Relaxed structures: In2Te5

Biaxial strain was applied to In2Te5 in the (001) plane. Positive strain is tensile. The atoms and the rest of the lattice relaxed, so that the only stress is the imposed one.

In2Te5 (I4/m), relaxed in HSE06 (our DFT code):
{"group": "I4/m", "cell": {"a": 8.239, "c": 7.417}, "sites": [["In", "4d", 0, 0.5, 0.25], ["Te", "2a", 0, 0, 0], ["Te", "8h", 0.1825, 0.683, 0.5]]}

In2Te5 (I4/m), relaxed in HSE12s (our DFT code):
{"group": "I4/m", "cell": {"a": 8.237, "c": 7.412}, "sites": [["In", "4d", 0, 0.5, 0.25], ["Te", "2a", 0, 0, 0], ["Te", "8h", 0.1822, 0.3174, 0]]}

In2Te5 (I4/m), -1.5% biaxial strain in the (001) plane, relaxed in r2SCAN (our DFT code):
{"group": "I4/m", "cell": {"a": 8.13, "c": 7.456}, "sites": [["In", "4d", 0, 0.5, 0.25], ["Te", "2a", 0, 0, 0], ["Te", "8h", 0.1792, 0.6916, 0.5]]}

In2Te5 (I4/m), -1.5% biaxial strain in the (001) plane, relaxed in PBEsol (our DFT code):
{"group": "I4/m", "cell": {"a": 7.864, "c": 7.327}, "sites": [["In", "4d", 0, 0.5, 0.25], ["Te", "2a", 0, 0, 0], ["Te", "8h", 0.1786, 0.7073, 0.5]]}

In2Te5 (I4/m), -1.5% biaxial strain in the (001) plane, relaxed in HSE06 (our DFT code):
{"group": "I4/m", "cell": {"a": 8.118, "c": 7.444}, "sites": [["In", "4d", 0, 0.5, 0.25], ["Te", "2a", 0, 0, 0], ["Te", "8h", 0.1805, 0.6891, 0.5]]}

In2Te5 (I4/m), -1.5% biaxial strain in the (001) plane, relaxed in HSE12s (our DFT code):
{"group": "I4/m", "cell": {"a": 8.116, "c": 7.44}, "sites": [["In", "4d", 0, 0.5, 0.25], ["Te", "2a", 0, 0, 0], ["Te", "8h", 0.1806, 0.6883, 0.5]]}

In2Te5 (I4/m), -3% biaxial strain in the (001) plane, relaxed in r2SCAN (our DFT code):
{"group": "I4/m", "cell": {"a": 8.006, "c": 7.492}, "sites": [["In", "4d", 0, 0.5, 0.25], ["Te", "2a", 0, 0, 0], ["Te", "8h", 0.1773, 0.6971, 0.5]]}

In2Te5 (I4/m), -3% biaxial strain in the (001) plane, relaxed in PBEsol (our DFT code):
{"group": "I4/m", "cell": {"a": 7.744, "c": 7.366}, "sites": [["In", "4d", 0, 0.5, 0.25], ["Te", "2a", 0, 0, 0], ["Te", "8h", 0.1768, 0.7126, 0.5]]}

In2Te5 (I4/m), -3% biaxial strain in the (001) plane, relaxed in HSE06 (our DFT code):
{"group": "I4/m", "cell": {"a": 7.994, "c": 7.473}, "sites": [["In", "4d", 0, 0.5, 0.25], ["Te", "2a", 0, 0, 0], ["Te", "8h", 0.1786, 0.6951, 0.5]]}

In2Te5 (I4/m), -3% biaxial strain in the (001) plane, relaxed in HSE12s (our DFT code):
{"group": "I4/m", "cell": {"a": 7.992, "c": 7.469}, "sites": [["In", "4d", 0, 0.5, 0.25], ["Te", "2a", 0, 0, 0], ["Te", "8h", 0.1786, 0.6942, 0.5]]}

In2Te5 (I4/m), -4.5% biaxial strain in the (001) plane, relaxed in r2SCAN (our DFT code):
{"group": "I4/m", "cell": {"a": 7.883, "c": 7.529}, "sites": [["In", "4d", 0, 0.5, 0.25], ["Te", "2a", 0, 0, 0], ["Te", "8h", 0.1755, 0.7023, 0.5]]}

In2Te5 (I4/m), -4.5% biaxial strain in the (001) plane, relaxed in PBEsol (our DFT code):
{"group": "I4/m", "cell": {"a": 7.625, "c": 7.409}, "sites": [["In", "4d", 0, 0.5, 0.25], ["Te", "2a", 0, 0, 0], ["Te", "8h", 0.1753, 0.7174, 0.5]]}

In2Te5 (I4/m), -4.5% biaxial strain in the (001) plane, relaxed in HSE06 (our DFT code):
{"group": "I4/m", "cell": {"a": 7.87, "c": 7.504}, "sites": [["In", "4d", 0, 0.5, 0.25], ["Te", "2a", 0, 0, 0], ["Te", "8h", 0.1767, 0.7006, 0.5]]}

In2Te5 (I4/m), -4.5% biaxial strain in the (001) plane, relaxed in HSE12s (our DFT code):
{"group": "I4/m", "cell": {"a": 7.869, "c": 7.501}, "sites": [["In", "4d", 0, 0.5, 0.25], ["Te", "2a", 0, 0, 0], ["Te", "8h", 0.1767, 0.6998, 0.5]]}

In2Te5 (I4/m), -4.5% biaxial strain in the (001) plane, relaxed in LDA (CP2K):
{"group": "I4/m", "cell": {"a": 7.597, "c": 7.398}, "sites": [["In", "4d", 0, 0.5, 0.25], ["Te", "2a", 0, 0, 0], ["Te", "8h", 0.1729, 0.7175, 0.5]]}

In2Te5 (I4/m), -4.5% biaxial strain in the (001) plane, other dimensions held, relaxed in r2SCAN (our DFT code):
{"group": "I4/m", "cell": {"a": 7.883, "c": 7.422}, "sites": [["In", "4d", 0, 0.5, 0.25], ["Te", "2a", 0, 0, 0], ["Te", "8h", 0.1764, 0.7037, 0.5]]}

In2Te5 (I4/m), -4.5% biaxial strain in the (001) plane, other dimensions held, relaxed in PBEsol (our DFT code):
{"group": "I4/m", "cell": {"a": 7.625, "c": 7.291}, "sites": [["In", "4d", 0, 0.5, 0.25], ["Te", "2a", 0, 0, 0], ["Te", "8h", 0.1765, 0.719, 0.5]]}

In2Te5 (I4/m), -4.5% biaxial strain in the (001) plane, other dimensions held, relaxed in HSE06 (our DFT code):
{"group": "I4/m", "cell": {"a": 7.87, "c": 7.417}, "sites": [["In", "4d", 0, 0.5, 0.25], ["Te", "2a", 0, 0, 0], ["Te", "8h", 0.1774, 0.7019, 0.5]]}

In2Te5 (I4/m), -4.5% biaxial strain in the (001) plane, other dimensions held, relaxed in HSE12s (our DFT code):
{"group": "I4/m", "cell": {"a": 7.869, "c": 7.413}, "sites": [["In", "4d", 0, 0.5, 0.25], ["Te", "2a", 0, 0, 0], ["Te", "8h", 0.1775, 0.701, 0.5]]}
